Computed properties of Ti6V3WSi6 (P312)

Ti6V3WSi6 was modelled from Ti3V2Si3 (P63/mcm) by replacing 25% of the V by W in an ordered pattern.

The geometry is from r2SCAN (VASP, 500 eV cutoff) under symmetry constraints. Values from PBE (GPAW) and the machine-learned potential PET-MAD-S 1.6 follow a separate relaxation.

Computing times, on virtual CPUs of a shared server
Method | k-points | One run
r2SCAN (VASP) | 5×5×6 | not given
r2SCAN (GPAW) | 5×5×6 | 8.3 min on 8 CPUs
PBE (GPAW) | 5×5×6 | 2.9 min on 8 CPUs
PET-MAD-S 1.6 | n/a | under 1 s on 1 CPU
One run is the wall time to compute the 16-atom cell from scratch, at fixed geometry with those k-points, plus any analysis of its bands, orbitals and charges, which differs between methods.

The density of states is a broadened average over interpolated bands, and can be 20% or more from the value at the Fermi level itself. The k-mesh alone can make changes of about 3% in the density of states, so its trend here is hardly resolved. A review of the runs doubts the density of states, as the average over energy may be far from the value at the Fermi level itself, and can even change the other way.

Formation energy (eV/atom): r2SCAN gives −0.755, PBE gives −0.713, PET-MAD-S 1.6 gives −0.772
Volume per atom (Å³): r2SCAN gives 14.47, PBE gives 14.67, PET-MAD-S 1.6 gives 14.49
Bulk modulus (GPa): PET-MAD-S 1.6 gives 156
Density of states within 0.4 eV of E_F (states/eV per atom): r2SCAN gives 0.63, PBE gives 0.71

It has no band gap in r2SCAN, and the states at the Fermi level are mainly Ti d and V d.

At 0 K, PET-MAD-S 1.6 finds no imaginary vibration in a supercell of 32 atoms. Its r2SCAN energy of mixing from Ti3V2Si3 and Ti3W2Si3 in the P63/mcm structure is −10 meV/atom.

Trigonal, P312 (No. 149), with a = 7.334 Å, c = 4.969 Å
Si 6l (0.3994, 0.0039, 0.245)
Ti 6l (0.2462, 0.2473, 0.252)
W 1d (1/3, 2/3, 1/2)
V 1f (2/3, 1/3, 1/2), 1e (2/3, 1/3, 0), 1c (1/3, 2/3, 0)